Trigonal TaCrP2 from first principles

TaCrP2 was derived from TaNbN2 (P3m1; itself made from TaN by substitution) by replacing Nb by Cr, then replacing N by P.

How was it computed?
We optimised the atoms and lattice with plane-wave PBE in VASP, keeping the symmetry. For comparison we relaxed it with the machine-learned potential MACE-MPA-0.

Computing times, on virtual CPUs of a shared server
Method | k-points | One run
PBE (VASP) | 12×12×6 | 4.3 min on 1 CPU
MACE-MPA-0 | n/a | under 1 s on 1 CPU
One run is the wall time to compute the 4-atom cell from scratch, at fixed geometry with those k-points, plus any analysis of its bands, orbitals and charges, which differs between methods.

The cell's proportions changed by 27% as it relaxed. A machine-learned potential finds that this structure, once disturbed, distorts and gains at least 607 meV per atom. The density of states is a broadened average over interpolated bands, and can be 20% or more from the value at the Fermi level itself. The formation energy's elemental references include orthorhombic P. The Fermi velocity is from interpolated bands, which at times puts it 10 to 20% too low. Bulk TaCrP2 was computed with parallel spins. At its relaxed geometry under PBE, the lower of two antiparallel starts ends within 15 meV per magnetic atom, so the true order is left open.

Where are the atoms?
The crystal is trigonal (P3m1). Its primitive cell in POSCAR format:
TaCrP2
1.0
3.3497 0 0
-1.6749 2.901 0
0 0 7.4203
P Cr Ta
2 1 1
Direct
0.3333 0.6667 0.3681
0.6667 0.3333 0.8359
0.6667 0.3333 0.5272
0.3333 0.6667 0.0388

What is known of its stability?
At 0 K, MACE-MPA-0 finds it unstable, with imaginary vibration at the zone centre (down to 44i cm⁻¹). In PBE it is unstable against its elements.

What does the calculation predict?
Property | PBE | MACE-MPA-0
Formation energy (eV/atom) | 0.026 | −0.022
Spin moment per atom (μB) | 0.35 | n/a
Volume per atom (Å³) | 18.03 | 17.65
Density of states at E_F (states/eV per atom) | 0.71 | n/a
Mean Fermi velocity (10⁵ m/s) | 1.7 | n/a

It has no band gap in PBE, and the states at the Fermi level are mainly Cr d and Ta d.